Crystal record: Ni4CdGe (P-6m2)

The starting structure is that of Ni2In (P6_3/mmc), with In replaced by equal parts of Cd and Ge in one ordered arrangement.

Method
We optimised the atoms and lattice with plane-wave PBEsol in GPAW, keeping the symmetry. For comparison we relaxed it with the machine-learned potential PET-OMat-S.

Computing times, on virtual CPUs of a shared server
Method | k-points | One run
PBEsol (GPAW) | 11×11×8 | 1.8 min on 4 CPUs
LAK (VASP) | 11×11×8 | not given
PET-OMat-S | n/a | under 1 s on 1 CPU
One run is the wall time to compute the 6-atom cell from scratch, at fixed geometry with those k-points, plus any analysis of its bands, orbitals and charges, which differs between methods.

A machine-learned potential finds that this structure, once disturbed, distorts and gains at least 64 meV per atom. The density of states is a broadened average over interpolated bands, and can be 20% or more from the value at the Fermi level itself. The properties listed below are for a state with no moment on Ni.

Structure
The crystal is hexagonal (P-6m2). Its primitive cell in JSON:
{"lattice_angstrom": [[4.1119, 0.0, 0.0], [-2.0559, 3.561, 0.0], [0.0, 0.0, 5.0398]], "species": ["Ni", "Ni", "Ni", "Ni", "Ge", "Cd"], "fractional": [[0.0, 0.0, 0.2565], [0.0, 0.0, 0.7435], [0.6667, 0.3333, 0.5], [0.3333, 0.6667, 0.0], [0.3333, 0.6667, 0.5], [0.6667, 0.3333, 0.0]]}

Properties
Method | Formation energy (eV/atom) | Volume per atom (Å³) | Bulk modulus (GPa) | Density of states at E_F (states/eV per atom)
PBEsol | −0.061 | 12.30 | n/a | 0.66
PET-OMat-S | −0.008 | 12.86 | 153 | n/a

It has no band gap in PBEsol, and the states at the Fermi level are mainly Ni d.

Stability
At 0 K, PET-OMat-S finds it unstable, with imaginary vibration at the zone centre (down to 67i cm⁻¹).